Relaxed structures: InGaAl2P4

Biaxial strain was applied to InGaAl2P4 in the (0001) plane. Positive strain is tensile. The atoms and the rest of the lattice relaxed, so that the only stress is the imposed one.

InGaAl2P4 (R3m), -1% biaxial strain in the (0001) plane, relaxed in PBEsol:
{"group": "R3m", "cell": {"a": 3.893, "c": 38.822}, "sites": [["Al", "3a", 0, 0, 0.5026], ["Al", "3a", 0, 0, 0.9975], ["Ga", "3a", 0, 0, 0.2502], ["In", "3a", 0, 0, 0.7509], ["P", "3a", 0, 0, 0.058], ["P", "3a", 0, 0, 0.311], ["P", "3a", 0, 0, 0.5636], ["P", "3a", 0, 0, 0.8162]]}

InGaAl2P4 (R3m), -2% biaxial strain in the (0001) plane, relaxed in PBEsol:
{"group": "R3m", "cell": {"a": 3.853, "c": 39.045}, "sites": [["Al", "3a", 0, 0, 0.0024], ["Al", "3a", 0, 0, 0.4971], ["Ga", "3a", 0, 0, 0.7496], ["In", "3a", 0, 0, 0.2488], ["P", "3a", 0, 0, 0.184], ["P", "3a", 0, 0, 0.4366], ["P", "3a", 0, 0, 0.6893], ["P", "3a", 0, 0, 0.9423]]}

InGaAl2P4 (R3m), -3% biaxial strain in the (0001) plane, relaxed in PBEsol:
{"group": "R3m", "cell": {"a": 3.814, "c": 39.273}, "sites": [["Al", "3a", 0, 0, 0.5031], ["Al", "3a", 0, 0, 0.9978], ["Ga", "3a", 0, 0, 0.2505], ["In", "3a", 0, 0, 0.7515], ["P", "3a", 0, 0, 0.0575], ["P", "3a", 0, 0, 0.3105], ["P", "3a", 0, 0, 0.5633], ["P", "3a", 0, 0, 0.8158]]}

InGaAl2P4 (R3m), -3% biaxial strain in the (0001) plane, other dimensions held, relaxed in PBEsol:
{"group": "R3m", "cell": {"a": 3.814, "c": 38.606}, "sites": [["Al", "3a", 0, 0, 0.5029], ["Al", "3a", 0, 0, 0.9975], ["Ga", "3a", 0, 0, 0.2503], ["In", "3a", 0, 0, 0.7514], ["P", "3a", 0, 0, 0.0576], ["P", "3a", 0, 0, 0.3107], ["P", "3a", 0, 0, 0.5634], ["P", "3a", 0, 0, 0.8161]]}
